Relaxed structures: NiCuTe

One point defect at a time was put into NiCuTe: Te vacancy; Ni interstitial. The perfect cell has 24 atoms. Its lattice was held, and the atoms relaxed.

A neutral Te vacancy in NiCuTe (F-43m), 24-atom cell, relaxed in r2SCAN:
{"group": "F-43m", "cell": {"a": 11.651}, "sites": [["Cu", "4a", 0, 0, 0], ["Cu", "4b", 0, 0, 0.5], ["Cu", "24g", 0.0081, 0.25, 0.75], ["Ni", "16e", 0.121, 0.121, 0.621], ["Ni", "16e", 0.1258, 0.1258, 0.1258], ["Te", "4c", 0.25, 0.25, 0.25], ["Te", "24f", 0, 0, 0.2482]]}

A neutral Te vacancy in NiCuTe (F-43m), 24-atom cell, relaxed in PBEsol:
{"group": "F-43m", "cell": {"a": 11.571}, "sites": [["Cu", "4a", 0, 0, 0], ["Cu", "4b", 0, 0, 0.5], ["Cu", "24g", 0.0068, 0.25, 0.75], ["Ni", "16e", 0.1221, 0.1221, 0.6221], ["Ni", "16e", 0.1257, 0.1257, 0.1257], ["Te", "4c", 0.25, 0.25, 0.25], ["Te", "24f", 0, 0, 0.2485]]}

A neutral Ni interstitial in NiCuTe (F-43m), 24-atom cell, relaxed in r2SCAN:
{"group": "F-43m", "cell": {"a": 11.651}, "sites": [["Cu", "16e", 0.1237, 0.1237, 0.6237], ["Cu", "16e", 0.1272, 0.1272, 0.1272], ["Ni", "4a", 0, 0, 0], ["Ni", "4c", 0.25, 0.25, 0.25], ["Ni", "4d", 0.25, 0.25, 0.75], ["Ni", "24f", 0, 0, 0.2473], ["Te", "16e", 0.125, 0.125, 0.375], ["Te", "16e", 0.1282, 0.1282, 0.8718]]}

A neutral Ni interstitial in NiCuTe (F-43m), 24-atom cell, relaxed in PBEsol:
{"group": "F-43m", "cell": {"a": 11.571}, "sites": [["Cu", "16e", 0.1236, 0.1236, 0.6236], ["Cu", "16e", 0.1274, 0.1274, 0.1274], ["Ni", "4a", 0, 0, 0], ["Ni", "4c", 0.25, 0.25, 0.25], ["Ni", "4d", 0.25, 0.25, 0.75], ["Ni", "24f", 0, 0, 0.247], ["Te", "16e", 0.1249, 0.1249, 0.3751], ["Te", "16e", 0.1285, 0.1285, 0.8715]]}
